Relaxed structures: W6ZnSiSe6

Hydrostatic pressure was applied to W6ZnSiSe6. The atoms and the lattice relaxed at each pressure.

W6ZnSiSe6 (P-6), at 3 GPa, relaxed in PBE (VASP):
{"group": "P-6", "cell": {"a": 8.05, "c": 4.583}, "sites": [["Se", "3j", 0.0256, 0.7757, 0], ["Se", "3k", 0.4395, 0.084, 0.5], ["Si", "1e", "2/3", "1/3", 0], ["W", "3j", 0.1142, 0.5082, 0], ["W", "3k", 0.1745, 0.7244, 0.5], ["Zn", "1b", 0, 0, 0.5]]}

W6ZnSiSe6 (P-6), at 6 GPa, relaxed in PBE (VASP):
{"group": "P-6", "cell": {"a": 7.892, "c": 4.565}, "sites": [["Se", "3j", 0.0173, 0.7721, 0], ["Se", "3k", 0.4348, 0.0884, 0.5], ["Si", "1e", "2/3", "1/3", 0], ["W", "3j", 0.1089, 0.5025, 0], ["W", "3k", 0.1691, 0.7233, 0.5], ["Zn", "1b", 0, 0, 0.5]]}

W6ZnSiSe6 (P-6), at 9 GPa, relaxed in PBE (VASP):
{"group": "P-6", "cell": {"a": 7.775, "c": 4.549}, "sites": [["Se", "3j", 0.0117, 0.7698, 0], ["Se", "3k", 0.4317, 0.0918, 0.5], ["Si", "1e", "2/3", "1/3", 0], ["W", "3j", 0.1045, 0.4981, 0], ["W", "3k", 0.165, 0.7226, 0.5], ["Zn", "1b", 0, 0, 0.5]]}
